Relaxed structures: Pt3Ni

Films of Pt3Ni with (11-20) faces were cut to different thicknesses. Each has the bulk's composition, and bare surfaces. Indices refer to the conventional cell of the ordered crystal (R-3m). On the cubic axes of the simpler crystal in which Ni and Pt aren't told apart, (11-20) is of the type {110}. The in-plane lattice was held at the bulk's, and all atoms relaxed.

Pt3Ni (R-3m), spin-polarized, relaxed in r2SCAN:
{"group": "R-3m", "cell": {"a": 2.735, "c": 26.727}, "sites": [["Ni", "3a", 0, 0, 0], ["Pt", "3b", 0, 0, 0.5], ["Pt", "6c", 0, 0, 0.2566]]}

Pt3Ni (R-3m), spin-polarized, relaxed in PBEsol:
{"group": "R-3m", "cell": {"a": 2.722, "c": 26.285}, "sites": [["Ni", "3a", 0, 0, 0], ["Pt", "3b", 0, 0, 0.5], ["Pt", "6c", 0, 0, 0.2559]]}

The (11-20) surface of Pt3Ni (R-3m), 4.1 Å film, spin-polarized, relaxed in r2SCAN:
12
Lattice="9.0489 0.0191 0 -0.8362 4.6619 0 0 0 15.7221" pbc="T T F"
Pt 4.524 0.01 6.558
Pt 1.914 1.188 6.573
Pt 6.299 3.493 6.573
Ni -0.418 2.331 6.71
Ni 0 0 7.861
Pt 6.695 1.163 7.861
Pt 4.106 2.341 7.861
Pt 1.517 3.518 7.861
Ni -0.418 2.331 9.013
Pt 1.914 1.188 9.149
Pt 6.299 3.493 9.149
Pt 4.524 0.01 9.164

The (11-20) surface of Pt3Ni (R-3m), 4.1 Å film, spin-polarized, relaxed in PBEsol:
12
Lattice="8.9014 -0.0001 0 -0.8324 4.6407 0 0 0 15.7221" pbc="T T F"
Pt 4.451 0 6.548
Pt 1.909 1.143 6.573
Pt 6.16 3.497 6.573
Ni -0.416 2.32 6.719
Ni 0 0 7.861
Pt 6.556 1.177 7.861
Pt 4.035 2.32 7.861
Pt 1.513 3.463 7.861
Ni -0.416 2.32 9.003
Pt 1.909 1.143 9.149
Pt 6.16 3.497 9.149
Pt 4.451 0 9.174

The (11-20) surface of Pt3Ni (R-3m), 5.4 Å film, spin-polarized, relaxed in r2SCAN:
16
Lattice="9.0489 0.0191 0 -0.8362 4.6619 0 0 0 17.0831" pbc="T T F"
Pt 4.524 0.01 6.62
Pt 1.918 1.157 6.557
Pt 6.294 3.524 6.557
Ni -0.418 2.331 6.667
Pt 4.106 2.341 7.616
Ni 0 0 7.845
Pt 6.72 1.197 7.772
Pt 1.493 3.484 7.772
Ni -0.418 2.331 9.238
Pt 1.911 1.153 9.311
Pt 6.301 3.528 9.311
Pt 4.524 0.01 9.467
Ni 0 0 10.416
Pt 6.713 1.193 10.526
Pt 4.106 2.341 10.463
Pt 1.5 3.488 10.526

The (11-20) surface of Pt3Ni (R-3m), 5.4 Å film, spin-polarized, relaxed in PBEsol:
16
Lattice="8.9014 -0.0001 0 -0.8324 4.6407 0 0 0 17.0831" pbc="T T F"
Pt 4.451 0 6.555
Pt 1.894 1.161 6.588
Pt 6.175 3.479 6.588
Ni -0.416 2.32 6.787
Ni 0 0 7.839
Pt 6.559 1.149 7.769
Pt 4.035 2.32 7.753
Pt 1.51 3.492 7.769
Ni -0.416 2.32 9.244
Pt 4.451 0 9.33
Pt 1.926 1.172 9.314
Pt 6.143 3.469 9.314
Ni 0 0 10.296
Pt 6.591 1.159 10.495
Pt 4.035 2.32 10.528
Pt 1.478 3.482 10.495

The (11-20) surface of Pt3Ni (R-3m), 6.8 Å film, spin-polarized, relaxed in PBEsol:
20
Lattice="8.9014 -0.0001 0 -0.8324 4.6407 0 0 0 18.4441" pbc="T T F"
Pt 4.451 0 6.581
Pt 1.894 1.153 6.608
Pt 6.175 3.487 6.608
Ni -0.416 2.32 6.8
Pt 6.573 1.164 7.79
Pt 4.035 2.32 7.768
Pt 1.497 3.476 7.79
Ni 0 0 7.853
Pt 4.451 0 9.222
Pt 1.888 1.148 9.222
Ni -0.416 2.32 9.222
Pt 6.181 3.493 9.222
Ni 0 0 10.591
Pt 6.573 1.164 10.654
Pt 4.035 2.32 10.676
Pt 1.497 3.476 10.654
Ni -0.416 2.32 11.644
Pt 1.894 1.153 11.836
Pt 6.175 3.487 11.836
Pt 4.451 0 11.863

The (11-20) surface of Pt3Ni (R-3m), 8.2 Å film, spin-polarized, relaxed in PBEsol:
24
Lattice="8.9014 -0.0001 0 -0.8324 4.6407 0 0 0 19.8051" pbc="T T F"
Pt 4.451 0 6.56
Pt 1.897 1.158 6.59
Pt 6.173 3.482 6.59
Ni -0.416 2.32 6.794
Pt 6.568 1.16 7.799
Pt 4.035 2.32 7.781
Pt 1.502 3.481 7.799
Ni 0 0 7.854
Pt 4.451 0 9.243
Pt 1.871 1.141 9.243
Ni -0.416 2.32 9.223
Pt 6.198 3.499 9.243
Ni 0 0 10.582
Pt 6.614 1.179 10.562
Pt 4.035 2.32 10.562
Pt 1.455 3.462 10.562
Pt 4.451 0 12.024
Pt 1.918 1.161 12.006
Ni -0.416 2.32 11.951
Pt 6.151 3.48 12.006
Ni 0 0 13.011
Pt 6.589 1.162 13.215
Pt 4.035 2.32 13.245
Pt 1.48 3.479 13.215
